MgCdZn4O6 (Pmm2)

This crystal was built from MgCdZn4Te6 (Pmm2; itself made from ZnTe by substitution) by replacing Te by O.

Our DFT code relaxed the cell in r2SCAN, with our DFT code's soft PAW datasets, plane waves to 500 eV, Gaussian smearing of 0.02 eV. That geometry also served for the hybrid HSE06 (VASP).

Computing times, on virtual CPUs of a shared AMD EPYC server
Method | k-points | One run
r2SCAN (our DFT code) | 9×9×2 | 1.9 min on 1 CPU
HSE06 (VASP) | 5×5×1 | not given
DD-RSH-CAM (our DFT code) | 5×5×1 | 76 s on 1 CPU
One run is the wall time to compute the 12-atom cell from scratch, at fixed geometry with those k-points, plus any analysis of its bands, orbitals and charges, which differs between methods. One run of DD-RSH-CAM (our DFT code) leaves out the run for its permittivity.

For the thermal conductivity, force constants were fitted to randomly displaced supercells, with k-meshes of their own, for the phonons' Boltzmann equation with three-phonon, four-phonon and isotope scattering. The crystal is perfect, ordered and at its 0 K volume, and conduction and scattering by electrons are left out. With r2SCAN or PBEsol, half of about 90 measured crystals came within a fifth and nine in ten within a factor of 2, not counting the softest and most anharmonic, for which no value is given. A random alloy can conduct several times less than an ordered one, and tens of times less if its masses differ widely. A learned potential lacks long-range dipole forces, and is typically 10 to 25% from DFT.

The crystal is orthorhombic (Pmm2). Its primitive cell in POSCAR format:
MgCdZn4O6
1.0
3.2728 0 0
0 3.2723 0
0 0 13.9549
Mg Zn Cd O
1 4 1 6
Direct
0.5 0.5 0.0079
0 0 0.1664
0.5 0.5 0.3253
0 0 0.484
0 0 0.8496
0.5 0.5 0.6667
0 0.5 0.2459
0.5 0 0.4046
0 0.5 0.5632
0.5 0 0.7702
0 0.5 0.9297
0.5 0 0.0864

Property | Method and value
Band gap (eV) | r2SCAN gives 1.03, HSE06 gives 2.17
Formation energy (eV/atom) | r2SCAN gives −1.740
Volume per atom (Å³) | r2SCAN gives 12.45
Mean lattice thermal conductivity at 300 K (W/(m K)) | r2SCAN gives 14.75

In r2SCAN the gap is direct; the valence edge is mainly O p and Zn d; the conduction edge is mainly Zn s, Cd s and O s. The hybrid DD-RSH-CAM in our DFT code disagrees on the band gap, giving 3.45 eV.

At 0 K, r2SCAN finds no imaginary vibration at the zone centre.